Crystal record: AgCuGa (P3m1)

AgCuGa was built from AgCuAl (P3m1; itself made from Ag by substitution) by replacing Al by Ga.

Method
The geometry is from PBEsol (420 eV cutoff) under symmetry constraints. Values from the machine-learned potential PET-OMat-S follow a separate relaxation.

Computing times, on virtual CPUs of a shared Intel Xeon (Granite Rapids) server
Method | k-points | One run
PBEsol | 14×14×6 | 43 s on 1 CPU
r2SCAN | 14×14×6 | 57 s on 1 CPU
PET-OMat-S | n/a | under 1 s on 1 CPU
One run is the wall time to compute the 3-atom cell from scratch, at fixed geometry with those k-points, plus any analysis of its bands, orbitals and charges, which differs between methods.

The plasma energy is the unscreened one, from the bands' slopes on the Fermi surface, which was sampled on a fine grid of its own, and not on the k-mesh. It is not the plasmon's energy, which is shifted by transitions between bands. Among metals that have been measured, Drude fits to optical data mostly come within 10% of such values for simple and noble metals. They are up to about 40% lower for transition metals and their compounds, and lower still for strongly correlated ones. The mean over directions is a root mean square. The resistivity is only the part that phonons cause in a perfect, ordered crystal, by the Boltzmann equation with harmonic phonons and no thermal expansion. In tests, half of 39 compounds measured 1.2 to 2 times PBEsol's, in part from their defects. A third measured more, carbides often several times as much, and a few somewhat less. The mean over directions is the inverse of the mean conductivity, and is near a polycrystal's value.

Structure
The crystal is trigonal (P3m1). Its primitive cell in POSCAR format:
AgCuGa
1.0
2.8184 0 0
-1.4092 2.4408 0
0 0 6.4105
Ga Cu Ag
1 1 1
Direct
0.6667 0.3333 0.3159
0 0 0.0103
0.3333 0.6667 0.6738

Stability
At 0 K, PBEsol finds no imaginary vibration in a supercell of 54 atoms.

Properties
Formation energy (eV/atom): PBEsol gives 0.020, PET-OMat-S gives 0.026
Volume per atom (Å³): PBEsol gives 14.70, PET-OMat-S gives 15.56
Resistivity from phonons at 300 K (mean over directions), in μΩ cm: PBEsol gives 8.6
Drude plasma energy (mean over directions), in eV: PBEsol gives 8.42

It has no band gap in PBEsol.